Relaxed structures: ZrTiN2

The amount of Hf in ZrTiN2 was varied, by putting it in place of one Zr atom in cells of 32 and 16 atoms. In each cell the atoms and the lattice relaxed.

Hf substituting for Zr in ZrTiN2 (P4/mmm), 12.5% Hf, relaxed in PBEsol (VASP):
{"group": "I4/mmm", "cell": {"a": 8.815, "c": 8.791}, "sites": [["Hf", "2a", 0, 0, 0], ["N", "4d", 0, 0.5, 0.25], ["N", "4e", 0, 0, 0.2476], ["N", "8f", 0.25, 0.25, 0.25], ["N", "8i", 0, 0.2473, 0], ["N", "8j", 0, 0.25, 0.5], ["Ti", "16n", 0, 0.251, 0.2512], ["Zr", "2b", 0, 0, 0.5], ["Zr", "4c", 0, 0.5, 0], ["Zr", "8h", 0.2498, 0.2498, 0.5]]}

Hf substituting for Zr in ZrTiN2 (P4/mmm), 25% Hf, relaxed in PBEsol (VASP):
{"group": "I4/mmm", "cell": {"a": 6.228, "c": 8.783}, "sites": [["Hf", "2a", 0, 0, 0], ["N", "4d", 0, 0.5, 0.25], ["N", "4e", 0, 0, 0.2478], ["N", "8h", 0.2475, 0.2475, 0], ["Ti", "8f", 0.25, 0.25, 0.25], ["Zr", "2b", 0, 0, 0.5], ["Zr", "4c", 0, 0.5, 0]]}

Hf substituting for Zr in ZrTiN2 (P4/mmm), 25% Hf, relaxed in PBE (Quantum ESPRESSO):
{"group": "I4/mmm", "cell": {"a": 6.288, "c": 8.866}, "sites": [["Hf", "2a", 0, 0, 0], ["N", "4d", 0, 0.5, 0.25], ["N", "4e", 0, 0, 0.2481], ["N", "8h", 0.2477, 0.2477, 0], ["Ti", "8f", 0.25, 0.25, 0.25], ["Zr", "2b", 0, 0, 0.5], ["Zr", "4c", 0, 0.5, 0]]}
